Monoclinic ZnCdHgSe2Te from first principles

ZnCdHgSe2Te was modelled from Cd2HgSe2Te (P3m1; itself made from CdSe by substitution) by replacing 50% of the Cd by Zn in an ordered pattern.

Method
We optimised the atoms and lattice with plane-wave r2SCAN in our DFT code, keeping the symmetry. For comparison we relaxed it with the hybrid HSE06 (our DFT code) and PBEsol (our DFT code).

Computing times, on virtual CPUs of a shared AMD EPYC server
Method | k-points | One run
r2SCAN (our DFT code) | 6×6×6 | 4.8 min on 4 CPUs
PBEsol (our DFT code) | 6×6×6 | 3.7 min on 2 CPUs
r2SCAN+rVV10 (our DFT code) | 6×6×6 | 2.4 min on 2 CPUs
HSE06 (our DFT code) | 4×4×4 | 3.9 min on 8 CPUs
M06 (VASP) | 3×3×3 | not given
One run is the wall time to compute the 12-atom cell from scratch, at fixed geometry with those k-points, plus any analysis of its bands, orbitals and charges, which differs between methods. Semilocal runs correct the energies, forces and stresses of HSE06 (our DFT code) for a coarse k-mesh, and a single run's time leaves them out.

Spin-orbit coupling is left out of the properties listed below, though the crystal holds Hg and Te. The HSE06 k-mesh is coarse, which can put its gap about 0.1 eV off.

Structure
The crystal is monoclinic (Cm). Its primitive cell in POSCAR format:
ZnCdHgSe2Te
1.0
-4.3099 0 0
0 7.516 0.026
2.1549 -3.7948 -10.6749
Se Cd Zn Te Hg
4 2 2 2 2
Direct
0.4509 0.1337 0.9018
0.9589 0.6115 0.9178
0.8003 0.1168 0.6006
0.2995 0.6523 0.599
0.9918 0.9939 0.9836
0.834 0.4976 0.6681
0.4896 0.4876 0.9792
0.3354 0.0056 0.6709
0.6141 0.6104 0.2281
0.1241 0.1255 0.2482
0.6759 0.9979 0.3518
0.1755 0.5171 0.351

Stability
At 0 K, r2SCAN finds a vibration that is very soft or unstable.

Properties
Band gap (eV): r2SCAN gives 0.00, HSE06 gives 0.35, PBEsol gives 0.00
Formation energy (eV/atom): r2SCAN gives −0.533, HSE06 gives −0.576, PBEsol gives −0.397
Volume per atom (Å³): r2SCAN gives 28.78, HSE06 gives 28.98, PBEsol gives 28.11
Harmonic-mean electron mass (m_e): HSE06 gives 0.060

It has no band gap in r2SCAN. M06 typically makes a semiconductor's gap 0.5 eV too wide. The hybrid M06 in the program VASP disagrees on the band gap, giving 0.64 eV.